Relaxed structures: AuSbSSe

Hydrostatic pressure was applied to AuSbSSe. The atoms and the lattice relaxed at each pressure.

AuSbSSe (R3m), at 1 GPa, relaxed in PBEsol (VASP):
{"group": "R3m", "cell": {"a": 4.08, "c": 22.731}, "sites": [["Au", "3a", 0, 0, 0.9636], ["S", "3a", 0, 0, 0.8648], ["Sb", "3a", 0, 0, 0.4705], ["Se", "3a", 0, 0, 0.068]]}

AuSbSSe (R3m), at 2 GPa, relaxed in PBEsol (VASP):
{"group": "R3m", "cell": {"a": 4.014, "c": 22.878}, "sites": [["Au", "3a", 0, 0, 0.0364], ["S", "3a", 0, 0, 0.1343], ["Sb", "3a", 0, 0, 0.5297], ["Se", "3a", 0, 0, 0.9329]]}

AuSbSSe (R3m), at 3 GPa, relaxed in PBEsol (VASP):
{"group": "R3m", "cell": {"a": 3.948, "c": 23.043}, "sites": [["Au", "3a", 0, 0, 0.0363], ["S", "3a", 0, 0, 0.1334], ["Sb", "3a", 0, 0, 0.5298], ["Se", "3a", 0, 0, 0.9337]]}

AuSbSSe (R3m), at 4 GPa, relaxed in PBEsol (VASP) (doubtful):
{"group": "R3m", "cell": {"a": 3.881, "c": 23.233}, "sites": [["Au", "3a", 0, 0, 0.9638], ["S", "3a", 0, 0, 0.8676], ["Sb", "3a", 0, 0, 0.47], ["Se", "3a", 0, 0, 0.0654]]}
